Relaxed structures: TiPtGe

A uniaxial stress strained TiPtGe along [001]. Positive strain is tensile. Indices refer to the conventional cell of the ordered crystal (F-43m). The atoms and the rest of the lattice relaxed, so that the only stress is the imposed one.

TiPtGe (F-43m), +0.8% uniaxial strain along [001], relaxed in PBE (VASP):
{"group": "I-4m2", "cell": {"a": 4.221, "c": 6.036}, "sites": [["Ge", "2b", 0, 0, 0.5], ["Pt", "2d", 0, 0.5, 0.75], ["Ti", "2a", 0, 0, 0]]}

TiPtGe (F-43m), +1.6% uniaxial strain along [001], relaxed in PBE (VASP):
{"group": "I-4m2", "cell": {"a": 4.208, "c": 6.084}, "sites": [["Ge", "2b", 0, 0, 0.5], ["Pt", "2d", 0, 0.5, 0.75], ["Ti", "2a", 0, 0, 0]]}

TiPtGe (F-43m), +2.4% uniaxial strain along [001], relaxed in PBE (VASP):
{"group": "I-4m2", "cell": {"a": 4.196, "c": 6.132}, "sites": [["Ge", "2b", 0, 0, 0.5], ["Pt", "2d", 0, 0.5, 0.75], ["Ti", "2a", 0, 0, 0]]}

TiPtGe (F-43m), +2.4% uniaxial strain along [001], other dimensions held, relaxed in PBE (VASP):
{"group": "I-4m2", "cell": {"a": 4.234, "c": 6.132}, "sites": [["Ge", "2b", 0, 0, 0.5], ["Pt", "2d", 0, 0.5, 0.75], ["Ti", "2a", 0, 0, 0]]}
